Relaxed structures from a DFT study of Sn on Si's site in HfSiO4 (I41/amd)

They can include metastable forms and reference structures, such as a clean host or a free molecule. Learned potentials proposed many of the starting structures, and made any amorphous part.

A periodic cell (Hf16O64Si15Sn, charge +2), relaxed in HSE06:
96
Lattice="6.5812 -6.5812 5.9708 6.5812 6.5812 5.9708 -6.5812 -6.5812 5.9708" pbc="T T T"
O -1.24 -1.737 2.69
O 1.185 -1.604 2.664
Si -0.021 -1.653 3.757
Hf 3.465 1.58 3.886
O 3.267 -2.889 4.126
O 3.291 -0.475 4.16
O -0.002 -2.882 4.815
O -0.03 -0.473 4.869
Hf 0.011 -4.938 5.219
Si 3.237 -1.685 5.218
O 4.441 -5.012 5.548
O -2.221 -4.929 5.603
O 2.051 -4.935 5.627
O 4.619 1.618 5.696
O 2.176 1.615 5.774
O -4.84 -5.032 6.146
O 2.048 -1.691 6.323
O 4.451 -1.592 6.269
Hf 6.493 -1.498 6.559
Si 3.279 -4.956 6.685
Hf -0.014 -1.651 6.746
Si -3.312 -5.023 6.767
O 6.212 -3.507 6.806
Si 3.408 1.628 6.776
Hf 6.541 4.923 6.801
O -0.02 -6.13 7.086
O -0.015 -3.718 7.118
O 6.675 0.481 7.129
O 6.618 2.893 7.133
O 3.249 -6.167 7.76
O 6.143 -5.924 7.79
O -3.481 -3.776 7.833
O 3.336 -3.743 7.761
O 3.376 0.421 7.843
O 3.394 2.85 7.828
O -3.165 -6.18 7.86
Sn 7.412 -4.278 8.022
Hf -3.293 -8.257 8.198
Hf 3.273 -8.232 8.201
Si 0.05 -4.93 8.182
Hf 3.266 -1.663 8.214
Si 6.618 1.678 8.208
O -1.221 -8.173 8.547
O 1.21 -8.13 8.546
O 7.727 -2.029 8.594
O 5.339 -1.548 8.589
O -1.216 -1.582 8.67
O 1.191 -1.584 8.676
O 5.518 -5.241 8.968
O 1.276 -4.919 9.247
O -1.13 -4.874 9.287
O 5.409 1.641 9.29
O 7.814 1.662 9.282
Si -0.005 -8.122 9.599
Hf 3.34 -4.977 9.62
O 8.02 -5.047 9.609
Hf 3.357 1.634 9.639
Hf 9.855 1.629 9.648
Si 6.512 -1.708 9.678
Si -0.008 -1.548 9.772
O 3.3 -7.05 10.106
O 3.298 -2.862 10.085
O 9.96 -2.883 10.124
O 9.785 -0.468 10.071
O 3.188 -9.488 10.151
O 3.214 -0.407 10.158
O 0.002 -9.353 10.615
O -0.015 -6.928 10.705
O 6.463 -2.957 10.708
O 6.635 -0.482 10.729
O 0.006 -2.79 10.817
O -0.036 -0.356 10.917
Hf -0.148 -11.372 11.073
Si 3.255 -8.255 11.201
Hf 0.111 -4.854 11.17
Si 3.253 -1.658 11.188
Si 9.87 -1.664 11.184
Hf 6.704 -5.004 11.256
O 4.579 -4.969 11.499
O 2.151 -4.932 11.559
O 4.488 -1.659 12.233
O 8.648 -1.716 12.237
O 4.466 -8.3 12.299
O 2.039 -8.214 12.279
O 2.054 -1.634 12.298
O 11.072 -1.606 12.282
Si 3.379 -4.95 12.617
Hf 6.567 -1.649 12.64
O 6.636 -6.143 13.13
O 6.652 -3.717 13.098
O 3.326 -6.162 13.712
O 3.348 -3.748 13.71
Hf 3.32 -8.212 14.185
Si 6.647 -4.915 14.18
O 5.382 -4.912 15.2
O 7.822 -4.921 15.315

A periodic cell (Hf16O64Si15Sn), relaxed in HSE06:
96
Lattice="6.5812 -6.5812 5.9708 6.5812 6.5812 5.9708 -6.5812 -6.5812 5.9708" pbc="T T T"
O -1.208 -1.599 2.651
O 1.208 -1.599 2.651
Si 0 -1.634 3.73
Hf 3.333 1.645 3.792
O 3.292 -2.852 4.151
O 3.313 -0.431 4.154
O 0 -2.86 4.793
O 0.002 -0.437 4.829
Hf -0.001 -4.936 5.224
Si 3.295 -1.642 5.225
O -4.5 -4.935 5.622
O 4.498 -4.938 5.619
O -2.077 -4.937 5.657
O 2.077 -4.935 5.657
O 4.527 1.644 5.664
O 2.098 1.645 5.755
O 2.085 -1.646 6.3
O 4.506 -1.623 6.296
Si -3.303 -4.936 6.72
Si 3.303 -4.937 6.719
Hf 0 -1.661 6.698
Hf 6.583 -1.604 6.656
Hf 6.583 4.893 6.657
Si 3.331 1.645 6.769
O 6.582 -6.248 6.874
O 6.575 -3.625 6.875
O 0.001 -6.142 7.115
O 0 -3.73 7.115
O 6.584 0.438 7.147
O 6.58 2.852 7.147
O -3.338 -6.145 7.799
O 3.336 -6.144 7.798
O -3.335 -3.728 7.799
O 3.34 -3.729 7.799
O 3.346 0.427 7.832
O 3.348 2.862 7.832
Hf -3.299 -8.22 8.209
Hf 3.298 -8.22 8.212
Si 0 -4.936 8.195
Sn 6.584 -4.937 8.21
Hf 3.298 -1.653 8.211
Si 6.582 1.645 8.225
O -1.218 -8.171 8.589
O 1.218 -8.171 8.588
O -1.217 -1.701 8.588
O 1.218 -1.703 8.588
O 5.373 -1.689 8.621
O 7.789 -1.697 8.622
O -1.205 -4.937 9.274
O 1.207 -4.936 9.273
O 5.375 1.644 9.304
O 7.788 1.646 9.306
O 5.272 -4.941 9.544
O 7.894 -4.931 9.547
Si 0 -8.188 9.651
Si 0 -1.685 9.652
Si 6.581 -1.658 9.701
Hf 3.307 1.645 9.724
Hf 9.856 1.646 9.72
Hf 3.25 -4.937 9.766
O 3.29 -9.434 10.121
O 3.268 -7.011 10.125
O 3.271 -2.861 10.124
O 9.897 -2.861 10.125
O 3.288 -0.438 10.122
O 9.871 -0.44 10.121
O 0 -9.421 10.665
O 0 -0.452 10.665
O 0 -6.992 10.756
O -0.001 -2.881 10.756
O 6.578 -2.854 10.8
O 6.585 -0.432 10.764
Hf 0.001 -11.518 11.091
Si 3.287 -8.223 11.195
Hf 0.002 -4.937 11.197
Si 3.287 -1.65 11.195
Si 9.876 -1.65 11.196
Hf 6.581 -4.937 11.3
O 2.056 -4.936 11.634
O 4.486 -4.936 11.726
O 2.075 -8.206 12.266
O 4.498 -8.226 12.269
O 2.075 -1.67 12.266
O 11.088 -1.666 12.267
O 4.497 -1.645 12.269
O 8.666 -1.648 12.27
Si 3.252 -4.936 12.739
Hf 6.581 -1.63 12.669
O 6.582 -6.163 13.131
O 6.582 -3.709 13.131
O 3.235 -6.155 13.802
O 3.236 -3.718 13.802
Hf 3.283 -8.235 14.178
Si 6.582 -4.936 14.181
O 5.355 -4.936 15.231
O 7.809 -4.936 15.231

A periodic cell (Hf16O64Si15Sn, charge -1, net moment 1 μB), relaxed in HSE06:
96
Lattice="6.5812 -6.5812 5.9708 6.5812 6.5812 5.9708 -6.5812 -6.5812 5.9708" pbc="T T T"
O 1.191 -1.62 2.613
O -1.231 -1.64 2.666
Si -0.003 -1.62 3.716
Hf 3.337 1.67 3.833
O 3.256 -2.829 4.124
O 3.28 -0.417 4.16
O 0.006 -2.838 4.792
O 0.051 -0.41 4.801
Hf -0.014 -4.923 5.224
Si 3.289 -1.637 5.221
O 4.431 -4.838 5.554
O -4.528 -4.989 5.651
O -2.099 -4.937 5.657
O 2.047 -4.929 5.662
O 4.537 1.643 5.676
O 2.108 1.575 5.811
O 2.091 -1.646 6.303
O 4.508 -1.643 6.284
Hf 6.556 4.892 6.619
O 6.152 -6.303 6.75
Si -3.317 -4.935 6.735
Si 3.293 -4.928 6.707
Hf 6.583 -1.709 6.695
Hf 0.008 -1.643 6.687
Si 3.352 1.625 6.793
O 6.563 -3.716 6.955
O -0.011 -6.133 7.125
O -0.006 -3.722 7.116
O 6.574 2.828 7.13
O 6.589 0.405 7.151
O 3.329 -6.157 7.762
O -3.303 -6.13 7.836
O -3.301 -3.708 7.786
O 3.327 -3.733 7.799
O 3.384 0.41 7.856
O 3.335 2.849 7.85
Hf -3.31 -8.209 8.208
Hf 3.296 -8.227 8.206
Sn 6.877 -5.213 8.209
Si 0.023 -4.924 8.208
Hf 3.312 -1.667 8.212
Si 6.57 1.624 8.212
O -1.225 -8.187 8.614
O 1.212 -8.189 8.598
O -1.205 -1.692 8.568
O 1.234 -1.733 8.568
O 5.377 -1.677 8.619
O 7.802 -1.687 8.659
O -1.18 -4.927 9.292
O 1.243 -4.944 9.269
O 5.368 1.654 9.304
O 7.779 1.655 9.295
O 5.369 -4.931 9.46
Si 0.017 -1.705 9.628
Si 0 -8.205 9.672
Hf 3.361 -4.938 9.724
O 7.951 -4.497 9.683
Si 6.571 -1.648 9.713
Hf 3.289 1.636 9.735
Hf 9.839 1.661 9.703
O 3.264 -9.442 10.137
O 3.276 -7.016 10.112
O 3.29 -2.863 10.134
O 9.973 -2.83 10.114
O 3.291 -0.445 10.12
O 9.877 -0.417 10.137
O 0.056 -0.462 10.613
O -0.001 -9.435 10.698
O 0.002 -2.891 10.743
O 0.007 -7.014 10.771
O 6.575 -0.401 10.758
O 6.473 -2.786 10.865
Hf -0.061 -11.534 11.125
Si 3.283 -8.22 11.195
Hf 0.033 -4.965 11.196
Si 3.282 -1.646 11.199
Si 9.868 -1.643 11.195
Hf 6.597 -4.876 11.265
O 2.078 -4.944 11.62
O 4.499 -4.933 11.69
O 2.08 -8.211 12.279
O 4.506 -8.206 12.252
O 8.641 -1.654 12.252
O 11.056 -1.74 12.279
O 2.06 -1.636 12.258
O 4.473 -1.614 12.297
Si 3.269 -4.936 12.717
Hf 6.562 -1.613 12.683
O 6.577 -6.161 13.126
O 6.581 -3.703 13.137
O 3.256 -6.15 13.79
O 3.249 -3.712 13.777
Hf 3.29 -8.233 14.185
Si 6.585 -4.94 14.181
O 5.348 -4.931 15.225
O 7.807 -4.936 15.236

A periodic cell (Hf16O64Si15Sn, charge -2), relaxed in HSE06:
96
Lattice="6.5812 -6.5812 5.9708 6.5812 6.5812 5.9708 -6.5812 -6.5812 5.9708" pbc="T T T"
O -1.193 -1.596 2.651
O 1.238 -1.623 2.7
Si 0.001 -1.643 3.744
O 1.349 1.198 3.665
Hf 3.292 1.6 3.827
O 3.386 -0.484 4.132
O 3.33 -2.9 4.201
O -0.009 -2.893 4.786
O -0.107 -0.512 4.898
Hf -0.027 -4.953 5.227
Si 3.297 -1.654 5.236
O 4.371 -5.218 5.519
O -4.527 -4.874 5.646
O -2.104 -4.932 5.656
O 2.021 -4.945 5.668
O 4.524 1.642 5.677
O 2.102 1.691 5.803
O 2.057 -1.644 6.28
O 4.463 -1.47 6.328
O 5.803 -3.601 6.558
Hf 6.557 -1.703 6.642
Si 3.287 -4.967 6.698
Si -3.322 -4.941 6.736
Hf -0.019 -1.677 6.723
Hf 6.597 5.07 6.716
Si 3.344 1.658 6.793
O 6.623 -6.087 6.997
O -0.024 -6.151 7.125
O -0.02 -3.739 7.139
O 6.548 0.45 7.113
O 6.588 2.889 7.155
O 3.302 -3.718 7.74
O -3.29 -6.18 7.774
O 3.316 -6.142 7.816
O -3.272 -3.754 7.845
O 3.367 2.881 7.848
O 3.319 0.444 7.862
Hf -3.274 -8.23 8.222
Hf 3.323 -8.203 8.21
Si 0.013 -4.951 8.223
Sn 6.886 -4.384 8.173
Hf 3.303 -1.648 8.206
Si 6.561 1.653 8.199
O 1.251 -8.108 8.55
O -1.183 -8.22 8.596
O -1.216 -1.684 8.621
O 1.218 -1.675 8.609
O 5.371 -1.676 8.633
O 7.819 -1.447 8.631
O -1.188 -4.965 9.306
O 1.24 -4.937 9.275
O 5.359 1.635 9.299
O 7.768 1.622 9.291
O 5.37 -4.923 9.437
Si 0.059 -8.174 9.639
Hf 3.38 -4.936 9.72
Si 0.005 -1.678 9.687
Si 6.609 -1.653 9.682
Hf 9.827 1.6 9.7
Hf 3.273 1.653 9.739
O 3.303 -9.424 10.115
O 3.291 -7.012 10.149
O 3.282 -2.856 10.11
O 9.853 -2.888 10.138
O 9.86 -0.486 10.077
O 3.285 -0.435 10.144
O 0.221 -9.419 10.606
O -0.007 -0.449 10.719
O 0.005 -7.007 10.766
O 0.014 -2.869 10.776
O 6.671 -2.862 10.774
O 6.542 -0.45 10.785
Hf -0.104 -11.5 11.142
Si 3.283 -8.234 11.207
Hf 6.609 -5.005 11.214
Hf 0.022 -4.922 11.21
Si 3.291 -1.659 11.201
Si 9.886 -1.661 11.19
O 2.082 -4.935 11.624
O 4.506 -4.927 11.683
O 2.072 -8.256 12.282
O 4.48 -8.267 12.297
O 2.086 -1.659 12.282
O 4.509 -1.687 12.266
O 11.099 -1.65 12.263
O 8.684 -1.628 12.267
Si 3.278 -4.934 12.713
Hf 6.598 -1.65 12.659
O 6.567 -6.171 13.128
O 6.595 -3.71 13.118
O 3.284 -6.159 13.771
O 3.251 -3.724 13.792
Hf 3.27 -8.251 14.186
Si 6.585 -4.933 14.172
O 7.808 -4.963 15.223
O 5.348 -4.917 15.221

A periodic cell (Hf16O64Si15Sn, charge +1, net moment 1 μB), relaxed in HSE06:
96
Lattice="6.5812 -6.5812 5.9708 6.5812 6.5812 5.9708 -6.5812 -6.5812 5.9708" pbc="T T T"
O -1.221 -1.635 2.641
O 1.196 -1.566 2.647
Si -0.018 -1.629 3.719
Hf 3.402 1.645 3.832
O 3.27 -2.851 4.14
O 3.321 -0.427 4.16
O 0.006 -2.836 4.802
O -0.069 -0.389 4.777
Hf 0.008 -4.936 5.221
Si 3.281 -1.644 5.222
O 4.481 -4.937 5.595
O -4.533 -4.936 5.668
O -2.084 -4.936 5.662
O 2.072 -4.936 5.666
O 4.544 1.645 5.685
O 2.112 1.645 5.808
O 2.064 -1.625 6.291
O 4.489 -1.629 6.296
Si -3.301 -4.937 6.727
Si 3.31 -4.936 6.716
Hf -0.012 -1.669 6.709
Hf 6.566 -1.592 6.655
Hf 6.566 4.883 6.654
Si 3.356 1.645 6.8
O 6.502 -6.252 6.884
O 6.5 -3.62 6.884
O -0.001 -6.143 7.112
O -0.002 -3.73 7.112
O 6.591 0.442 7.151
O 6.591 2.848 7.151
O -3.372 -6.139 7.813
O 3.338 -6.138 7.809
O -3.373 -3.734 7.813
O 3.339 -3.734 7.809
O 3.365 0.427 7.856
O 3.365 2.862 7.856
Sn 6.914 -4.935 8.137
Hf -3.304 -8.227 8.211
Hf 3.293 -8.227 8.207
Si 0.004 -4.936 8.186
Hf 3.293 -1.646 8.207
Si 6.582 1.645 8.232
O -1.221 -8.167 8.588
O 1.213 -8.162 8.594
O -1.221 -1.706 8.588
O 1.213 -1.711 8.594
O 5.36 -1.657 8.612
O 7.777 -1.727 8.618
O -1.19 -4.936 9.272
O 1.207 -4.936 9.273
O 5.38 1.645 9.32
O 7.789 1.645 9.309
O 5.361 -4.937 9.434
Si -0.006 -8.185 9.656
Hf 3.197 -4.936 9.735
O 7.955 -4.938 9.651
Si -0.006 -1.688 9.656
Si 6.563 -1.663 9.69
Hf 3.305 1.645 9.736
Hf 9.852 1.645 9.713
O 3.27 -9.43 10.13
O 3.302 -6.999 10.123
O 3.302 -2.873 10.123
O 9.902 -2.865 10.131
O 3.27 -0.443 10.13
O 9.851 -0.441 10.111
O -0.011 -9.418 10.672
O 6.513 -2.903 10.748
O -0.011 -0.455 10.672
O -0.006 -6.985 10.758
O -0.006 -2.888 10.758
O 6.588 -0.456 10.772
Hf -0.039 -11.518 11.081
Si 3.283 -8.217 11.198
Hf 0.015 -4.936 11.215
Si 3.283 -1.656 11.199
Si 9.862 -1.648 11.193
Hf 6.63 -4.936 11.346
O 2.072 -4.936 11.621
O 4.501 -4.937 11.658
O 2.066 -8.193 12.265
O 4.491 -8.233 12.275
O 2.066 -1.68 12.265
O 8.645 -1.667 12.263
O 11.071 -1.661 12.267
O 4.492 -1.639 12.275
Si 3.286 -4.937 12.712
Hf 6.569 -1.623 12.679
O 6.587 -6.163 13.137
O 6.587 -3.71 13.137
O 3.261 -6.151 13.781
O 3.261 -3.722 13.781
Hf 3.277 -8.228 14.183
Si 6.59 -4.936 14.192
O 5.354 -4.936 15.227
O 7.81 -4.936 15.246

A periodic cell (Hf16O64Si15Sn), relaxed in DD-RSH-CAM:
96
Lattice="6.5812 -6.5812 5.9708 6.5812 6.5812 5.9708 -6.5812 -6.5812 5.9708" pbc="T T T"
O -1.201 -1.602 2.653
O 1.201 -1.602 2.653
Si 0 -1.636 3.73
Hf 3.334 1.645 3.798
O 3.292 -2.845 4.152
O 3.312 -0.437 4.156
O 0 -2.853 4.793
O 0.001 -0.446 4.825
Hf 0.001 -4.937 5.225
Si 3.295 -1.641 5.224
O -4.491 -4.935 5.625
O 4.49 -4.938 5.624
O -2.084 -4.937 5.656
O 2.084 -4.936 5.657
O 4.52 1.644 5.668
O 2.106 1.644 5.756
O 2.092 -1.646 6.297
O 4.5 -1.624 6.293
Si -3.3 -4.936 6.72
Si 3.301 -4.937 6.72
Hf 0.001 -1.662 6.7
Hf 6.581 -1.604 6.653
Hf 6.581 4.893 6.652
Si 3.33 1.645 6.77
O 6.583 -6.245 6.874
O 6.578 -3.628 6.874
O 0 -6.136 7.117
O 0 -3.737 7.117
O 6.583 0.446 7.147
O 6.581 2.844 7.147
O -3.336 -6.137 7.797
O 3.334 -6.138 7.796
O -3.333 -3.735 7.796
O 3.337 -3.735 7.796
O 3.344 0.434 7.832
O 3.345 2.855 7.832
Hf -3.298 -8.219 8.211
Hf 3.298 -8.219 8.209
Si 0.001 -4.936 8.196
Sn 6.583 -4.936 8.21
Hf 3.299 -1.654 8.209
Si 6.582 1.645 8.224
O -1.21 -8.174 8.589
O 1.211 -8.174 8.589
O -1.21 -1.699 8.589
O 1.211 -1.7 8.589
O 5.38 -1.687 8.624
O 7.783 -1.693 8.624
O -1.198 -4.937 9.273
O 1.2 -4.936 9.273
O 5.382 1.644 9.303
O 7.781 1.646 9.303
O 5.273 -4.939 9.546
O 7.891 -4.933 9.547
Si 0 -8.188 9.651
Si 0 -1.685 9.65
Si 6.581 -1.656 9.701
Hf 3.307 1.645 9.72
Hf 9.856 1.645 9.722
Hf 3.249 -4.936 9.766
O 3.291 -9.426 10.123
O 3.269 -7.018 10.127
O 3.271 -2.854 10.126
O 9.895 -2.855 10.127
O 3.289 -0.447 10.124
O 9.871 -0.447 10.123
O 0.001 -9.412 10.665
O 0.001 -0.461 10.665
O 0.001 -6.999 10.753
O 0 -2.874 10.753
O 6.579 -2.846 10.796
O 6.583 -0.439 10.763
Hf -0.001 -11.518 11.086
Si 3.287 -8.223 11.196
Hf 0 -4.936 11.195
Si 3.287 -1.65 11.196
Si 9.877 -1.65 11.195
Hf 6.582 -4.936 11.305
O 2.063 -4.936 11.638
O 4.476 -4.936 11.726
O 2.082 -8.206 12.265
O 4.49 -8.226 12.268
O 2.082 -1.669 12.265
O 11.081 -1.666 12.264
O 4.49 -1.645 12.268
O 8.673 -1.648 12.267
Si 3.252 -4.936 12.74
Hf 6.582 -1.63 12.67
O 6.582 -6.155 13.13
O 6.582 -3.718 13.13
O 3.237 -6.147 13.802
O 3.238 -3.726 13.802
Hf 3.284 -8.235 14.182
Si 6.582 -4.936 14.181
O 5.363 -4.936 15.231
O 7.8 -4.936 15.231

A periodic cell (Hf16O64Si15Sn, charge -1, net moment 1 μB), relaxed in DD-RSH-CAM:
96
Lattice="6.5812 -6.5812 5.9708 6.5812 6.5812 5.9708 -6.5812 -6.5812 5.9708" pbc="T T T"
O 1.187 -1.631 2.618
O -1.22 -1.635 2.666
Si -0.001 -1.621 3.715
Hf 3.338 1.668 3.841
O 3.261 -2.824 4.13
O 3.285 -0.425 4.163
O 0.003 -2.832 4.791
O 0.044 -0.423 4.803
Hf -0.012 -4.923 5.225
Si 3.29 -1.637 5.221
O -4.514 -4.981 5.647
O 4.424 -4.852 5.561
O -2.104 -4.937 5.658
O 2.054 -4.931 5.662
O 4.532 1.643 5.683
O 2.118 1.584 5.818
O 2.097 -1.646 6.298
O 4.499 -1.64 6.284
Hf 6.556 4.889 6.61
O 6.187 -6.304 6.729
Si -3.316 -4.937 6.734
Si 3.291 -4.928 6.708
Hf 6.58 -1.699 6.685
Hf 0.008 -1.644 6.687
Si 3.354 1.627 6.797
O 6.557 -3.71 6.944
O -0.01 -6.128 7.126
O -0.006 -3.732 7.117
O 6.573 2.82 7.131
O 6.588 0.416 7.154
O -3.298 -6.125 7.83
O 3.329 -6.147 7.764
O -3.304 -3.718 7.785
O 3.323 -3.738 7.796
O 3.382 0.42 7.856
O 3.341 2.844 7.851
Hf -3.307 -8.211 8.212
Hf 3.297 -8.225 8.207
Sn 6.852 -5.194 8.208
Si 0.02 -4.927 8.206
Hf 3.311 -1.666 8.208
Si 6.572 1.627 8.214
O -1.215 -8.186 8.612
O 1.206 -8.188 8.6
O -1.199 -1.697 8.569
O 1.225 -1.733 8.567
O 5.383 -1.674 8.623
O 7.791 -1.685 8.657
O -1.175 -4.927 9.289
O 1.231 -4.943 9.267
O 5.378 1.652 9.305
O 7.774 1.654 9.294
O 5.361 -4.919 9.473
Si 0.016 -1.708 9.625
Si 0 -8.202 9.67
Hf 3.348 -4.937 9.731
O 7.95 -4.536 9.698
Si 6.572 -1.645 9.712
Hf 3.288 1.638 9.734
Hf 9.845 1.661 9.706
O 3.27 -9.432 10.138
O 3.277 -7.022 10.116
O 3.287 -2.854 10.134
O 9.958 -2.825 10.118
O 3.291 -0.453 10.123
O 9.874 -0.427 10.135
O 0.052 -0.472 10.604
O -0.003 -9.423 10.694
O 0.002 -2.887 10.738
O 0.006 -7.017 10.765
O 6.575 -0.409 10.759
O 6.491 -2.778 10.86
Hf -0.059 -11.532 11.116
Si 3.283 -8.219 11.196
Hf 0.029 -4.963 11.195
Si 3.282 -1.646 11.199
Si 9.868 -1.642 11.195
Hf 6.597 -4.879 11.276
O 2.082 -4.943 11.625
O 4.487 -4.931 11.694
O 2.086 -8.212 12.276
O 4.497 -8.209 12.252
O 11.05 -1.728 12.274
O 2.07 -1.641 12.257
O 4.468 -1.618 12.291
O 8.652 -1.65 12.253
Si 3.266 -4.937 12.72
Hf 6.566 -1.618 12.687
O 6.576 -6.154 13.128
O 6.58 -3.713 13.137
O 3.254 -6.142 13.79
O 3.249 -3.722 13.779
Hf 3.289 -8.235 14.184
Si 6.586 -4.94 14.181
O 5.358 -4.933 15.224
O 7.799 -4.935 15.235

A periodic cell (Hf16O64Si15Sn, charge -2), relaxed in DD-RSH-CAM:
96
Lattice="6.5812 -6.5812 5.9708 6.5812 6.5812 5.9708 -6.5812 -6.5812 5.9708" pbc="T T T"
O -1.186 -1.599 2.652
O 1.228 -1.621 2.697
Si 0.001 -1.644 3.743
O 1.351 1.23 3.684
Hf 3.292 1.604 3.831
O 3.373 -0.488 4.136
O 3.325 -2.89 4.199
O -0.008 -2.886 4.784
O -0.094 -0.517 4.893
Hf -0.026 -4.952 5.228
Si 3.294 -1.654 5.235
O 4.365 -5.193 5.523
O -4.512 -4.879 5.646
O -2.108 -4.933 5.659
O 2.026 -4.943 5.671
O 4.518 1.64 5.683
O 2.114 1.689 5.813
O 2.066 -1.647 6.281
O 4.458 -1.49 6.323
O 5.841 -3.604 6.55
Hf 6.558 -1.704 6.636
Si 3.283 -4.965 6.699
Si -3.317 -4.939 6.738
Hf -0.019 -1.677 6.721
Hf 6.596 5.06 6.707
Si 3.347 1.658 6.798
O 6.616 -6.095 6.98
O -0.021 -6.142 7.128
O -0.019 -3.745 7.141
O 6.549 0.458 7.114
O 6.587 2.877 7.156
O 3.308 -3.728 7.742
O -3.292 -6.171 7.773
O 3.314 -6.135 7.813
O -3.265 -3.759 7.842
O 3.325 0.45 7.863
O 3.368 2.874 7.851
Hf -3.277 -8.225 8.22
Hf 3.321 -8.204 8.211
Si 0.011 -4.95 8.222
Sn 6.859 -4.422 8.176
Hf 3.307 -1.649 8.207
Si 6.563 1.65 8.2
O 1.244 -8.111 8.547
O -1.178 -8.213 8.592
O -1.209 -1.685 8.618
O 1.212 -1.677 8.608
O 5.38 -1.674 8.633
O 7.814 -1.453 8.636
O -1.181 -4.964 9.306
O 1.23 -4.937 9.273
O 5.368 1.635 9.297
O 7.763 1.623 9.29
O 5.364 -4.929 9.457
Si 0.057 -8.171 9.632
Hf 3.372 -4.937 9.729
Si 0.004 -1.682 9.681
Si 6.609 -1.65 9.682
Hf 9.827 1.602 9.702
Hf 3.275 1.652 9.743
O 3.303 -9.417 10.117
O 3.292 -7.02 10.149
O 3.283 -2.85 10.114
O 9.859 -2.88 10.143
O 9.863 -0.49 10.083
O 3.286 -0.443 10.144
O 0.209 -9.408 10.595
O -0.009 -0.462 10.712
O 0.003 -7.013 10.759
O 0.014 -2.866 10.769
O 6.664 -2.849 10.775
O 6.545 -0.454 10.782
Hf -0.099 -11.502 11.135
Si 3.283 -8.234 11.206
Hf 6.609 -5.001 11.223
Hf 0.021 -4.924 11.21
Si 3.291 -1.657 11.2
Si 9.886 -1.659 11.191
O 2.085 -4.934 11.631
O 4.494 -4.93 11.692
O 2.079 -8.251 12.277
O 4.474 -8.262 12.293
O 2.092 -1.657 12.277
O 4.501 -1.682 12.264
O 8.691 -1.629 12.265
O 11.091 -1.647 12.262
Si 3.274 -4.934 12.719
Hf 6.596 -1.649 12.656
O 6.57 -6.163 13.129
O 6.594 -3.717 13.122
O 3.279 -6.151 13.776
O 3.25 -3.729 13.793
Hf 3.266 -8.253 14.186
Si 6.586 -4.933 14.171
O 7.802 -4.962 15.219
O 5.357 -4.92 15.22

A periodic cell (Hf16O64Si15Sn, charge +1, net moment 1 μB), relaxed in DD-RSH-CAM:
96
Lattice="6.5812 -6.5812 5.9708 6.5812 6.5812 5.9708 -6.5812 -6.5812 5.9708" pbc="T T T"
O -1.214 -1.625 2.646
O 1.19 -1.567 2.651
Si -0.016 -1.625 3.722
Hf 3.405 1.645 3.843
O 3.271 -2.843 4.142
O 3.322 -0.434 4.163
O 0.005 -2.827 4.802
O -0.06 -0.398 4.782
Hf 0.007 -4.936 5.221
Si 3.282 -1.644 5.223
O 4.473 -4.937 5.601
O -4.525 -4.936 5.673
O -2.093 -4.936 5.662
O 2.078 -4.936 5.662
O 4.538 1.645 5.692
O 2.12 1.645 5.81
O 2.073 -1.629 6.29
O 4.483 -1.632 6.295
Hf 6.567 -1.591 6.649
Hf 6.567 4.881 6.65
Si -3.299 -4.937 6.727
Si 3.304 -4.936 6.716
Hf -0.01 -1.667 6.712
Si 3.354 1.645 6.803
O 6.516 -6.248 6.881
O 6.515 -3.624 6.881
O -0.005 -6.135 7.114
O -0.005 -3.738 7.114
O 6.588 0.45 7.153
O 6.588 2.84 7.153
O -3.376 -6.131 7.812
O 3.324 -6.131 7.807
O -3.377 -3.743 7.812
O 3.325 -3.742 7.806
O 3.363 0.435 7.856
O 3.363 2.854 7.856
Sn 6.943 -4.936 8.125
Hf -3.303 -8.229 8.21
Hf 3.29 -8.228 8.208
Si -0.001 -4.936 8.186
Hf 3.29 -1.645 8.208
Si 6.582 1.645 8.233
O -1.215 -8.167 8.589
O 1.204 -8.163 8.596
O -1.215 -1.706 8.59
O 1.204 -1.71 8.596
O 5.367 -1.666 8.616
O 7.771 -1.725 8.622
O -1.188 -4.936 9.27
O 1.195 -4.936 9.271
O 5.388 1.645 9.319
O 7.783 1.645 9.307
O 5.371 -4.936 9.398
Si -0.007 -8.184 9.656
Hf 3.181 -4.936 9.737
O 7.949 -4.937 9.659
Si -0.007 -1.689 9.656
Si 6.565 -1.666 9.693
Hf 3.301 1.645 9.735
Hf 9.853 1.645 9.708
O 3.273 -9.421 10.133
O 3.298 -7.004 10.124
O 3.298 -2.868 10.124
O 9.903 -2.858 10.134
O 3.273 -0.452 10.133
O 9.852 -0.449 10.112
O -0.015 -9.409 10.67
O -0.015 -0.464 10.67
O -0.007 -6.99 10.755
O -0.007 -2.883 10.756
O 6.522 -2.894 10.752
O 6.586 -0.465 10.773
Hf -0.04 -11.518 11.073
Si 3.282 -8.214 11.198
Hf 0.014 -4.936 11.217
Si 3.282 -1.658 11.198
Si 9.864 -1.648 11.194
Hf 6.632 -4.937 11.363
O 2.078 -4.936 11.623
O 4.494 -4.937 11.65
O 2.074 -8.191 12.264
O 4.484 -8.233 12.272
O 2.074 -1.681 12.264
O 8.655 -1.663 12.261
O 11.064 -1.659 12.266
O 4.484 -1.64 12.272
Si 3.291 -4.937 12.708
Hf 6.571 -1.624 12.683
O 6.588 -6.156 13.139
O 6.588 -3.716 13.139
O 3.266 -6.143 13.777
O 3.266 -3.73 13.777
Hf 3.278 -8.225 14.18
Si 6.59 -4.936 14.19
O 5.364 -4.936 15.226
O 7.798 -4.936 15.247
